Crystal record: V2Ni8AlGa (P-1)

V2Ni8AlGa was derived from VNi4Al (C2/m) by replacing 50% of the Al by Ga in an ordered pattern.

r2SCAN: meta-GGA DFT, gave the structure
HSE06: hybrid DFT, relaxed for itself
PBEsol: plane-wave DFT, relaxed for itself

Computing times, on virtual CPUs of a shared AMD EPYC server
Method | k-points | One run
r2SCAN | 8×7×5 | 2.1 min on 2 CPUs
PBEsol | 8×7×5 | 2.2 min on 1 CPU
r2SCAN+rVV10 | 8×7×5 | 94 s on 2 CPUs
HSE06 | 8×7×5 | 2.7 min on 8 CPUs
PBEsol+DMFT (w2dynamics) | 8×8×6 | not given
One run is the wall time to compute the 12-atom cell from scratch, at fixed geometry with those k-points, plus any analysis of its bands, orbitals and charges, which differs between methods. DMFT's k-points and times are for primitive cells, which can have fewer atoms, and one run covers its bands and all the iterations of its loop.

The properties listed below are for a state with no moment on Ni. HSE06 tends to make a metal's bands too wide and its moments too large, so a GGA is often nearer to measurement. The density of states is a broadened average over interpolated bands, and can be 20% or more from the value at the Fermi level itself.

The crystal is triclinic (P-1). Its primitive cell in extended XYZ format, in Å:
12
Lattice="-4.2125 1.2899 0.0159 -0.0004 5.1583 0.0001 -1.5203 -1.2895 -6.1902" pbc="T T T"
Ga -2.867 3.869 -3.087
Al -2.867 1.29 -3.087
V -4.208 1.291 0.003
V -1.525 1.289 -6.178
Ni -3.407 0 -5.158
Ni -3.409 2.579 -5.148
Ni -2.324 5.159 -1.026
Ni -2.326 2.579 -1.016
Ni -4.68 5.161 -2.049
Ni -4.684 2.578 -2.048
Ni -1.049 0.001 -4.127
Ni -1.053 2.577 -4.125

At 0 K, PBEsol finds no imaginary vibration at the zone centre.

Property | r2SCAN | HSE06 | PBEsol
Formation energy (eV/atom) | −0.272 | −0.226 | −0.314
Volume per atom (Å³) | 11.22 | 11.18 | 11.13
Bulk modulus (GPa) | 211 | n/a | 213
Density of states within 0.4 eV of E_F (states/eV per atom) | 0.80 | 0.50 | 0.85
Shear modulus (GPa) | 79 | n/a | 83
Debye temperature from elasticity (K) | 463 | n/a | 474

It has no band gap in r2SCAN, and the states at the Fermi level are mainly Ni d and V d. It has none in HSE06 either. Dynamical mean-field theory (PBEsol+DMFT in w2dynamics; U = 8.5 eV and J = 0.93 eV on Ni d; U = 4.9 eV and J = 0.64 eV on V d) describes the paramagnet at 600 K. Such results depend on U and J. The paramagnet is a Fermi liquid. It has a mass enhancement of 1.4 and no large unscreened d moment.